Relaxed structures: V3Mo2Ru

Films of V3Mo2Ru with (110) faces were cut to different thicknesses. Each has the bulk's composition, and bare surfaces. The in-plane lattice was held at the bulk's, and all atoms relaxed.

V3Mo2Ru (P4/mmm), relaxed in r2SCAN+SOC:
{"group": "P4/mmm", "cell": {"a": 3.031, "c": 9.138}, "sites": [["Mo", "2h", 0.5, 0.5, 0.1689], ["Ru", "1d", 0.5, 0.5, 0.5], ["V", "1a", 0, 0, 0], ["V", "2g", 0, 0, 0.3344]]}

The (110) surface of V3Mo2Ru (P4/mmm), 4.3 Å film, relaxed in r2SCAN:
12
Lattice="9.1382 0 0 0 4.2865 0 0 0 15.1295" pbc="T T F"
Mo 1.538 0 6.564
Mo 7.6 0 6.564
V 0 2.143 6.597
V 3.058 2.143 6.576
V 6.08 2.143 6.576
Ru 4.569 0 6.666
V 0 0 8.532
Ru 4.569 2.143 8.464
V 3.058 0 8.553
V 6.08 0 8.553
Mo 1.538 2.143 8.566
Mo 7.6 2.143 8.566

The (110) surface of V3Mo2Ru (P4/mmm), 4.3 Å film, relaxed in PBEsol:
12
Lattice="9.0749 0 0 0 4.2598 0 0 0 15.1295" pbc="T T F"
Mo 1.524 0 6.567
Mo 7.551 0 6.567
V 0 2.13 6.608
V 3.031 2.13 6.587
V 6.044 2.13 6.587
Ru 4.537 0 6.664
V 0 0 8.522
V 3.031 0 8.542
V 6.044 0 8.542
Ru 4.537 2.13 8.465
Mo 1.524 2.13 8.563
Mo 7.551 2.13 8.563

The (110) surface of V3Mo2Ru (P4/mmm), 4.3 Å film, relaxed in r2SCAN+SOC:
12
Lattice="9.1387 0 0 0 4.2868 0 0 0 15.1295" pbc="T T F"
Mo 1.538 0 6.562
Mo 7.601 0 6.562
V 0 2.143 6.598
V 3.057 2.143 6.578
V 6.081 2.143 6.578
Ru 4.569 0 6.664
V 0 0 8.532
Ru 4.569 2.143 8.465
V 3.057 0 8.551
V 6.081 0 8.551
Mo 1.538 2.143 8.568
Mo 7.601 2.143 8.568

The (110) surface of V3Mo2Ru (P4/mmm), 6.4 Å film, relaxed in r2SCAN:
18
Lattice="9.1382 0 0 0 4.2865 0 0 0 17.259" pbc="T T F"
Mo 1.533 0 6.481
Mo 7.605 0 6.481
V 0 2.143 6.562
V 3.073 2.143 6.569
V 6.065 2.143 6.569
Ru 4.569 0 6.679
V 0 0 8.63
V 3.028 0 8.63
V 6.111 0 8.63
Mo 1.543 2.143 8.63
Ru 4.569 2.143 8.63
Mo 7.595 2.143 8.63
Ru 4.569 0 10.58
V 0 2.143 10.697
V 3.073 2.143 10.691
V 6.065 2.143 10.691
Mo 1.533 0 10.778
Mo 7.605 0 10.778

The (110) surface of V3Mo2Ru (P4/mmm), 6.4 Å film, relaxed in PBEsol:
18
Lattice="9.0749 0 0 0 4.2598 0 0 0 17.259" pbc="T T F"
Mo 1.518 0 6.491
Mo 7.557 0 6.491
V 0 2.13 6.576
V 3.046 2.13 6.584
V 6.029 2.13 6.584
Ru 4.537 0 6.689
V 0 0 8.63
V 3 0 8.63
V 6.075 0 8.63
Mo 1.53 2.13 8.63
Ru 4.537 2.13 8.63
Mo 7.545 2.13 8.63
Ru 4.537 0 10.57
V 0 2.13 10.683
V 3.046 2.13 10.675
V 6.029 2.13 10.675
Mo 1.518 0 10.768
Mo 7.557 0 10.768

The (110) surface of V3Mo2Ru (P4/mmm), 6.4 Å film, relaxed in r2SCAN+SOC:
18
Lattice="9.1387 0 0 0 4.2868 0 0 0 17.259" pbc="T T F"
Mo 1.533 0 6.481
Mo 7.606 0 6.481
V 0 2.143 6.561
V 3.073 2.143 6.568
V 6.066 2.143 6.568
Ru 4.569 0 6.678
V 0 0 8.63
V 3.028 0 8.63
V 6.111 0 8.63
Mo 1.543 2.143 8.63
Ru 4.569 2.143 8.63
Mo 7.596 2.143 8.63
Ru 4.569 0 10.581
V 0 2.143 10.698
V 3.073 2.143 10.691
V 6.066 2.143 10.691
Mo 1.533 0 10.778
Mo 7.606 0 10.778

The (110) surface of V3Mo2Ru (P4/mmm), 8.5 Å film, relaxed in r2SCAN+SOC:
24
Lattice="9.1387 0 0 0 4.2868 0 0 0 19.3885" pbc="T T F"
Mo 1.534 0 6.468
Mo 7.605 0 6.468
V 0 2.143 6.544
V 3.062 2.143 6.575
V 6.077 2.143 6.575
Ru 4.569 0 6.69
V 0 0 8.584
V 3.042 0 8.604
V 6.097 0 8.604
Mo 1.538 2.143 8.609
Mo 7.601 2.143 8.609
Ru 4.569 2.143 8.677
Ru 4.569 0 10.712
Mo 1.538 0 10.78
Mo 7.601 0 10.78
V 0 2.143 10.804
V 3.042 2.143 10.784
V 6.097 2.143 10.784
Ru 4.569 2.143 12.698
V 0 0 12.844
V 3.062 0 12.814
V 6.077 0 12.814
Mo 1.534 2.143 12.921
Mo 7.605 2.143 12.921
